Monoclinic HfZr3O8 from first principles

HfZr3O8 was built from HfTi3O8 (P2/m; itself made from TiO2 by substitution) by replacing Ti by Zr.

Method
The DFT code relaxed the cell in r2SCAN, with the DFT code's soft PAW datasets, plane waves to 500 eV, Gaussian smearing of 0.02 eV. That geometry also served for the hybrid HSE06.

Computing times, on virtual CPUs of a shared AMD EPYC server
Method | k-points | One run
r2SCAN | 5×8×3 | 39 s on 1 CPU
r2SCAN+D3(BJ) | 5×8×3 | 35 s on 1 CPU
HSE06 | 3×5×2 | 47 s on 1 CPU
DD-PBE0 | 3×5×2 | 65 s on 1 CPU
One run is the wall time to compute the 12-atom cell from scratch, at fixed geometry with those k-points, plus any analysis of its bands, orbitals and charges, which differs between methods. One run of DD-PBE0 leaves out the run for its permittivity.

For the thermal conductivity, force constants were fitted to randomly displaced supercells, with k-meshes of their own, for the phonons' Boltzmann equation with three-phonon, four-phonon and isotope scattering. The crystal is perfect, ordered and at its 0 K volume, and conduction and scattering by electrons are left out. With r2SCAN or PBEsol, half of about 90 measured crystals came within a fifth and nine in ten within a factor of 2, not counting the softest and most anharmonic, for which no value is given. Heat that tunnels between modes is added, by Wigner's formula. A random alloy can conduct several times less than an ordered one, and tens of times less if its masses differ widely. A learned potential lacks long-range dipole forces, and is typically 10 to 25% from DFT.

Structure
data_HfZr3O8
_symmetry_space_group_name_H-M 'P2/m'
_symmetry_Int_Tables_number 10
_cell_length_a 4.86
_cell_length_b 3.248
_cell_length_c 9.722
_cell_angle_alpha 90
_cell_angle_beta 90.06
_cell_angle_gamma 90
loop_
_atom_site_label
_atom_site_fract_x
_atom_site_fract_y
_atom_site_fract_z
O1 0.306 0.5 0.6536
O2 0.1945 0 0.4027
O3 0.8068 0 0.0965
O4 0.304 0.5 0.1515
Zr1 0.4999 0 0.249
Zr2 0 0.5 0.5
Hf1 0 0.5 0

Stability
At 0 K, r2SCAN finds no imaginary vibration at the zone centre.

Properties
Band gap (eV): r2SCAN gives 4.19, HSE06 gives 5.29
Formation energy (eV/atom): r2SCAN gives −3.704
Volume per atom (Å³): r2SCAN gives 12.79
Mean lattice thermal conductivity at 300 K (W/(m K)): r2SCAN gives 13.7

In r2SCAN the gap is direct; the valence edge is mainly O p; the conduction edge is mainly Zr d. The machine-learned potential PET-OMat-S disagrees on the mean lattice thermal conductivity at 300 K, giving 9.9 W/(m K).